Relaxed structures: W2MoVO8

Films of W2MoVO8 with (010) faces were cut to different thicknesses. Each has the bulk's composition, and bare surfaces. Indices refer to the conventional cell of the ordered crystal (Cmmm). The in-plane lattice was held at the bulk's, and all atoms relaxed.

W2MoVO8 (Cmmm), spin-polarized, relaxed in PBEsol (doubtful):
{"group": "Cmmm", "cell": {"a": 6.764, "b": 6.83, "c": 5.537}, "sites": [["Mo", "2b", 0, 0.5, 0], ["O", "4i", 0, 0.204, 0], ["O", "4j", 0, 0.223, 0.5], ["O", "8o", 0.2128, 0.5, 0.2519], ["V", "2c", 0, 0.5, 0.5], ["W", "4k", 0, 0, 0.2709]]}

The (010) surface of W2MoVO8 (Cmmm), 3.4 Å film, spin-polarized, relaxed in r2SCAN:
12
Lattice="5.7173 0 0 0 6.7164 0 0 0 16.045" pbc="T T F"
O 2.859 3.358 6.748
O 0 3.358 6.756
Mo 0 0 8.022
V 2.859 0 8.022
O 1.481 1.392 8.022
O 4.236 1.392 8.022
W 1.436 3.358 8.022
W 4.282 3.358 8.022
O 1.481 5.325 8.022
O 4.236 5.325 8.022
O 0 3.358 9.289
O 2.859 3.358 9.297

The (010) surface of W2MoVO8 (Cmmm), 3.4 Å film, spin-polarized, relaxed in PBEsol:
12
Lattice="5.536 0 0 0 6.764 0 0 0 16.045" pbc="T T F"
O 0 3.382 6.709
O 2.768 3.382 6.703
Mo 0 0 8.022
V 2.768 0 8.022
O 1.424 1.41 8.022
O 4.112 1.41 8.022
W 1.388 3.382 8.022
W 4.148 3.382 8.022
O 1.424 5.354 8.022
O 4.112 5.354 8.022
O 0 3.382 9.336
O 2.768 3.382 9.342

The (010) surface of W2MoVO8 (Cmmm), 6.8 Å film, spin-polarized, relaxed in r2SCAN (doubtful):
24
Lattice="5.7173 0 0 0 6.7164 0 0 0 19.4599" pbc="T T F"
O 2.859 3.358 6.32
O 0 3.358 6.625
W 1.572 3.358 7.77
W 4.146 3.358 7.77
O 1.414 1.403 7.972
O 4.303 1.403 7.972
O 1.414 5.313 7.972
O 4.303 5.313 7.972
V 2.859 0 8.276
Mo 0 0 8.364
O 0 3.358 9.237
O 2.859 3.358 9.309
O 0 0 10.222
O 2.859 0 10.151
Mo 0 3.358 11.096
V 2.859 3.358 11.184
O 1.414 1.955 11.488
O 4.303 1.955 11.488
O 1.414 4.762 11.488
O 4.303 4.762 11.488
W 1.572 0 11.69
W 4.146 0 11.69
O 0 0 12.835
O 2.859 0 13.14

The (010) surface of W2MoVO8 (Cmmm), 6.8 Å film, spin-polarized, relaxed in PBEsol:
24
Lattice="5.536 0 0 0 6.764 0 0 0 19.4599" pbc="T T F"
O 2.768 3.382 6.275
O 0 3.382 6.503
W 1.503 3.382 7.728
W 4.033 3.382 7.728
O 1.405 1.38 7.96
O 4.131 1.38 7.96
O 1.405 5.384 7.96
O 4.131 5.384 7.96
V 2.768 0 8.349
Mo 0 0 8.382
O 0 3.382 9.237
O 2.768 3.382 9.322
O 2.768 0 10.138
O 0 0 10.223
Mo 0 3.382 11.078
V 2.768 3.382 11.111
O 1.405 2.002 11.5
O 4.131 2.002 11.5
O 1.405 4.762 11.5
O 4.131 4.762 11.5
W 1.503 0 11.732
W 4.033 0 11.732
O 0 0 12.957
O 2.768 0 13.185

The (010) surface of W2MoVO8 (Cmmm), 10.2 Å film, spin-polarized, relaxed in r2SCAN (doubtful):
36
Lattice="5.7173 0 0 0 6.7164 0 0 0 22.8748" pbc="T T F"
O 2.859 3.358 6.644
O 0 3.358 6.657
O 1.46 1.429 7.942
O 4.258 1.429 7.942
W 1.44 3.358 7.941
W 4.278 3.358 7.941
O 1.46 5.288 7.942
O 4.258 5.288 7.942
V 2.859 0 8.08
Mo 0 0 8.158
O 0 3.358 9.347
O 2.859 3.358 9.361
O 2.859 0 9.934
O 0 0 10.128
W 1.574 0 11.437
W 4.143 0 11.437
O 1.462 1.911 11.437
O 4.256 1.911 11.437
Mo 0 3.358 11.437
V 2.859 3.358 11.437
O 1.462 4.806 11.437
O 4.256 4.806 11.437
O 0 0 12.747
O 2.859 0 12.941
O 0 3.358 13.528
O 2.859 3.358 13.514
Mo 0 0 14.717
V 2.859 0 14.795
O 1.46 1.429 14.933
O 4.258 1.429 14.933
W 1.44 3.358 14.934
W 4.278 3.358 14.934
O 1.46 5.288 14.933
O 4.258 5.288 14.933
O 0 3.358 16.218
O 2.859 3.358 16.231

The (010) surface of W2MoVO8 (Cmmm), 10.2 Å film, spin-polarized, relaxed in PBEsol (doubtful):
36
Lattice="5.536 0 0 0 6.764 0 0 0 22.8748" pbc="T T F"
O 0 3.382 6.614
O 2.768 3.382 6.561
O 1.403 1.416 7.924
O 4.133 1.416 7.924
W 1.413 3.382 7.932
W 4.123 3.382 7.932
O 1.403 5.349 7.924
O 4.133 5.349 7.924
V 2.768 0 8.117
Mo 0 0 8.177
O 0 3.382 9.402
O 2.768 3.382 9.428
O 2.768 0 9.906
O 0 0 10.064
W 1.515 0 11.437
W 4.021 0 11.437
O 1.412 1.947 11.437
O 4.124 1.947 11.437
Mo 0 3.382 11.437
V 2.768 3.382 11.437
O 1.412 4.817 11.437
O 4.124 4.817 11.437
O 0 0 12.811
O 2.768 0 12.968
O 2.768 3.382 13.447
O 0 3.382 13.473
Mo 0 0 14.698
V 2.768 0 14.758
W 1.413 3.382 14.942
W 4.123 3.382 14.942
O 1.403 1.416 14.95
O 4.133 1.416 14.95
O 1.403 5.349 14.95
O 4.133 5.349 14.95
O 0 3.382 16.261
O 2.768 3.382 16.314
